Relaxed structures: InGaSb2

A uniaxial stress strained InGaSb2 along [11-20]. Positive strain is tensile. The atoms and the rest of the lattice relaxed, so that the only stress is the imposed one.

InGaSb2 (P3m1), -1.2% uniaxial strain along [11-20], relaxed in PBEsol (GPAW):
{"group": "Cm", "cell": {"a": 7.731, "b": 4.39, "c": 7.351, "beta": 90.03}, "sites": [["Ga", "2a", 0.4999, 0.5, 0.4998], ["In", "2a", 0.3331, 0, 0.0035], ["Sb", "2a", 0.0021, 0, 0.8608], ["Sb", "2a", 0.3316, 0, 0.386]]}

InGaSb2 (P3m1), -2.4% uniaxial strain along [11-20], relaxed in PBEsol (GPAW):
{"group": "Cm", "cell": {"a": 7.763, "b": 4.337, "c": 7.364, "beta": 90.04}, "sites": [["Ga", "2a", 0.4994, 0.5, 0.5001], ["In", "2a", 0.3333, 0, 0.0041], ["Sb", "2a", 0.0044, 0, 0.8601], ["Sb", "2a", 0.3295, 0, 0.3856]]}

InGaSb2 (P3m1), -3.6% uniaxial strain along [11-20], relaxed in PBEsol (GPAW):
{"group": "Cm", "cell": {"a": 7.793, "b": 4.284, "c": 7.378, "beta": 90.06}, "sites": [["Ga", "2a", 0.4991, 0.5, 0.5005], ["In", "2a", 0.3333, 0, 0.0047], ["Sb", "2a", 0.0066, 0, 0.8595], ["Sb", "2a", 0.3276, 0, 0.3853]]}

InGaSb2 (P3m1), -3.6% uniaxial strain along [11-20], other dimensions held, relaxed in PBEsol (GPAW):
{"group": "Cm", "cell": {"a": 7.697, "b": 4.284, "c": 7.337, "beta": 90.0}, "sites": [["Ga", "2a", 0.4992, 0.5, 0.4997], ["In", "2a", 0.3335, 0, 0.9948], ["Sb", "2a", 0.0053, 0, 0.1408], ["Sb", "2a", 0.3287, 0, 0.6146]]}
